Relaxed structures: TaMoS2Se2

One point defect at a time was put into TaMoS2Se2: S vacancy (next to 3 Mo); Se vacancy (next to 3 Ta); Mo vacancy. The perfect cell has 24 atoms. Its lattice was held, and the atoms relaxed.

A neutral Mo vacancy in TaMoS2Se2 (P3m1), 24-atom cell, relaxed in PBE+D3(BJ) (VASP):
{"group": "P3m1", "cell": {"a": 6.582, "c": 12.349}, "sites": [["Mo", "3d", 0.3424, 0.1712, 0.231], ["S", "1a", 0, 0, 0.1132], ["S", "1b", "1/3", "2/3", 0.8867], ["S", "3d", 0.009, 0.5045, 0.1226], ["S", "3d", 0.3333, 0.1667, 0.8887], ["Se", "1a", 0, 0, 0.3662], ["Se", "1b", "1/3", "2/3", 0.6213], ["Se", "3d", 0.3318, 0.1659, 0.6211], ["Se", "3d", 0.5077, 0.0155, 0.3766], ["Ta", "1a", 0, 0, 0.7641], ["Ta", "3d", 0.5009, 0.0019, 0.7628]]}
